In4AlGaAs4Sb2 (C2/m)

In4AlGaAs4Sb2 was derived from In2AlP2Sb (P-3m1; itself made from InP by substitution) by replacing P by As, then replacing 50% of the Al by Ga in an ordered pattern.

We optimised the atoms and lattice with plane-wave PBEsol, keeping the symmetry. We then ran the hybrid HSE06 on the result. For comparison we relaxed it with the machine-learned potential PET-OMAD-S and r2SCAN.

Computing times, on virtual CPUs of a shared Intel Xeon server
Method | k-points | One run
PBEsol | 9×9×9 | 2.5 min on 16 CPUs
r2SCAN | 9×9×9 | 2.1 min on 8 CPUs
HSE06 | 9×9×9 | 7.9 min on 16 CPUs
PET-OMAD-S | n/a | under 1 s on 1 CPU
One run is the wall time to compute the 12-atom cell from scratch, at fixed geometry with those k-points, plus any analysis of its bands, orbitals and charges, which differs between methods.

HSE06 tends to make a metal's bands too wide and its moments too large, so a GGA is often nearer to measurement. The density of states is a broadened average over interpolated bands, and can be 20% or more from the value at the Fermi level itself.

The crystal is monoclinic (C2/m). Its primitive cell in POSCAR format:
In4AlGaAs4Sb2
1.0
1.9683 -3.4092 0
-5.8925 -3.4021 -0.0033
3.9261 -0.006 -10.1698
Ga Al As In Sb
1 1 4 4 2
Direct
0 0 0
0.5 0.5 0
0.5698 0.1001 0.8603
0.0693 0.5929 0.8614
0.4302 0.8999 0.1397
0.9307 0.4071 0.1386
0.8494 0.8176 0.3012
0.3506 0.3158 0.2989
0.1506 0.1824 0.6988
0.6494 0.6842 0.7011
0.25 0.7505 0.5
0.75 0.2495 0.5

Method | Formation energy (eV/atom) | Volume per atom (Å³) | Bulk modulus (GPa) | Density of states within 0.4 eV of E_F (states/eV per atom)
PBEsol | −0.051 | 22.70 | n/a | 0.46
HSE06 | n/a | n/a | n/a | 0.36
PET-OMAD-S | −0.055 | 22.70 | 63 | n/a
r2SCAN | −0.096 | 23.15 | n/a | 0.42

It has no band gap in PBEsol. It has none in HSE06 either.

At 0 K, PET-OMAD-S finds no imaginary vibration in a supercell of 48 atoms.